Relaxed structures: NaGaO2

In NaGaO2, every Ga atom was replaced by V, Cr, Co or Ni. Each began in the structure of NaGaO2, and the atoms and the lattice relaxed within its symmetry.

NaVO2 (R-3m), spin-polarized, not the ground state, relaxed in PBEsol (VASP):
{"group": "R-3m", "cell": {"a": 2.956, "c": 16.179}, "sites": [["Na", "3b", 0, 0, 0.5], ["O", "6c", 0, 0, 0.2655], ["V", "3a", 0, 0, 0]]}

NaCrO2 (R-3m), held on the lattice of NaGaO2, spin-polarized, relaxed in PBEsol (VASP):
{"group": "R-3m", "cell": {"a": 2.99, "c": 16.022}, "sites": [["Cr", "3a", 0, 0, 0], ["Na", "3b", 0, 0, 0.5], ["O", "6c", 0, 0, 0.2689]]}
